CdHgMn2S4 (P3m1)

CdHgMn2S4 was derived from CdHgZn2S4 (P3m1; itself made from ZnS by substitution) by replacing Zn by Mn.

Structure relaxed by PBEsol in our DFT code. Also run on that structure: the hybrid HSE06 (our DFT code). Relaxed separately: the machine-learned potential PET-OMat-S.

Computing times, on virtual CPUs of a shared Intel Xeon (Granite Rapids) server
Method | k-points | One run
PBEsol (our DFT code) | 11×11×3 | 3.3 min on 2 CPUs
r2SCAN (our DFT code) | 11×11×3 | 3.9 min on 2 CPUs
HSE06 (our DFT code) | 6×6×2 | 2.8 min on 4 CPUs
PET-OMat-S | n/a | under 1 s on 1 CPU
One run is the wall time to compute the 8-atom cell from scratch, at fixed geometry with those k-points, plus any analysis of its bands, orbitals and charges, which differs between methods.

Spin-orbit coupling is left out of the properties listed below, though the crystal holds Hg. The formation energy's elemental references include antiferromagnetic fcc Mn and the S8 molecule. Bulk CdHgMn2S4 was computed with parallel spins. At its relaxed geometry under PBEsol, the lower of two antiparallel starts ends about 205 meV per magnetic atom lower, so the moment, gap and stability given are not the ground state's.

The crystal is trigonal (P3m1). Its primitive cell in fractional coordinates:
a, b, c = 4.047, 4.047, 13.001 Å; α, β, γ = 90°, 90°, 120°
S 0.6667 0.3333 0.9388
S 0.3333 0.6667 0.4396
S 0 0 0.703
S 0 0 0.1712
Mn 0.6667 0.3333 0.7543
Mn 0 0 0.9897
Cd 0 0 0.5084
Hg 0.3333 0.6667 0.2451

Property | Method and value
Band gap (eV) | PBEsol gives 0.00, HSE06 gives 1.31
Formation energy (eV/atom) | PBEsol gives −0.394, PET-OMat-S gives −0.456
Spin moment per atom (μB) | PBEsol gives 1.25, HSE06 gives 1.25
Volume per atom (Å³) | PBEsol gives 23.05, PET-OMat-S gives 24.38

It has no band gap in PBEsol. r2SCAN in our DFT code disagrees on the formation energy, giving −0.794 eV/atom. Local-orbital optB88-vdW in the program SIESTA disagrees on the formation energy, giving −0.623 eV/atom.

At 0 K, PET-OMat-S finds no imaginary vibration in a supercell of 32 atoms.